Relaxed structures: Cd2ZnSTe2

Films of Cd2ZnSTe2 with (11-20) faces were cut to different thicknesses. Each has the bulk's composition, and bare surfaces. Indices refer to the conventional cell of the ordered crystal (P3m1). The in-plane lattice was held at the bulk's, and all atoms relaxed.

The (11-20) surface of Cd2ZnSTe2 (P3m1), 4.3 Å film, relaxed in PBEsol (GPAW):
12
Lattice="10.6164 0 0 0 7.4844 0 0 0 15.1612" pbc="T T F"
Te 4.616 6.443 6.051
Te 7.993 3.867 6.291
S 1.062 1.473 6.525
Zn 6.905 6.044 7.174
Cd 3.39 1.098 7.274
Cd 10.537 3.528 7.285
Cd 3.39 4.84 7.887
Cd 10.537 7.27 7.876
Zn 6.905 2.302 7.987
S 1.062 5.215 8.636
Te 7.993 0.125 8.87
Te 4.616 2.701 9.11

The (11-20) surface of Cd2ZnSTe2 (P3m1), 6.5 Å film, relaxed in PBEsol (GPAW):
18
Lattice="10.6164 0 0 0 7.4844 0 0 0 17.3224" pbc="T T F"
Te 4.459 6.163 6.135
Te 7.957 3.765 6.35
S 0.894 1.329 6.527
Cd 3.304 1.036 6.862
Cd 10.604 3.562 7.043
Zn 6.884 6.022 6.971
Cd 0.202 0.14 8.661
Te 7.988 0.158 8.661
Te 4.607 2.653 8.661
Zn 7.249 2.728 8.661
S 1.037 5.181 8.661
Cd 3.603 5.264 8.661
Cd 10.604 3.562 10.279
Zn 6.884 6.022 10.351
Cd 3.304 1.036 10.46
S 0.894 1.329 10.795
Te 7.957 3.765 10.972
Te 4.459 6.163 11.187

The (11-20) surface of Cd2ZnSTe2 (P3m1), 8.6 Å film, relaxed in PBEsol (GPAW):
24
Lattice="10.6164 0 0 0 7.4844 0 0 0 19.4837" pbc="T T F"
Te 4.508 6.212 5.995
Te 7.946 3.747 6.335
S 0.895 1.331 6.556
Cd 3.294 0.976 6.952
Zn 6.862 5.981 7.032
Cd 10.53 3.5 7.23
Cd 3.511 5.163 8.368
Zn 7.153 2.617 8.54
Cd 0.184 0.067 8.583
Te 7.98 0.097 8.727
Te 4.535 2.606 8.755
S 0.994 5.124 8.774
S 0.994 1.382 10.71
Te 4.535 6.348 10.729
Te 7.98 3.839 10.757
Cd 0.184 3.809 10.9
Zn 7.153 6.359 10.944
Cd 3.511 1.421 11.116
Cd 10.53 7.242 12.254
Zn 6.862 2.239 12.452
Cd 3.294 4.719 12.532
S 0.895 5.074 12.928
Te 7.946 0.005 13.149
Te 4.508 2.47 13.488
